Crystal record: InB4Sb5 (Cm)

This crystal was modelled from InGa4Sb5 (Cm; itself made from GaSb by substitution) by replacing Ga by B.

How was it computed?
The geometry is from PBEsol (Quantum ESPRESSO, 50 Ry cutoff) under symmetry constraints. Values from the machine-learned potential PET-OMat-S follow a separate relaxation.

Computing times, on virtual CPUs of a shared server
Method | k-points | One run
PBEsol (Quantum ESPRESSO) | 8×8×8 | 3.2 min on 16 CPUs
SCAN (VASP) | 8×8×8 | not given
PET-OMat-S | n/a | under 1 s on 1 CPU
One run is the wall time to compute the 10-atom cell from scratch, at fixed geometry with those k-points, plus any analysis of its bands, orbitals and charges, which differs between methods.

The density of states is a broadened average over interpolated bands, and can be 20% or more from the value at the Fermi level itself.

What does the calculation predict?
Method | Formation energy (eV/atom) | Volume per atom (Å³) | Bulk modulus (GPa) | Density of states at E_F (states/eV per atom)
PBEsol | 0.412 | 20.33 | n/a | 0.14
PET-OMat-S | 0.415 | 21.10 | 76 | n/a

It has no band gap in PBEsol.

What is known of its stability?
At 0 K, PET-OMat-S finds no imaginary vibration in a supercell of 40 atoms. In PBEsol it is unstable against its elements.

Where are the atoms?
The crystal is monoclinic (Cm). Its primitive cell in extended XYZ format, in Å:
10
Lattice="0 -3.774 0 -6.4061 1.887 -0.0295 -1.7846 1.887 -8.4166" pbc="T T T"
B -1.816 -1.887 -8.177
B -5.277 1.887 -6.972
B -2.818 -1.887 -1.629
B -2.441 0 -5.109
In -5.798 0 -3.321
Sb -0.674 -1.887 -0.878
Sb -6.59 1.887 -5.138
Sb -5.891 0 -8.131
Sb -3.107 0 -2.906
Sb -3.076 1.887 -6.259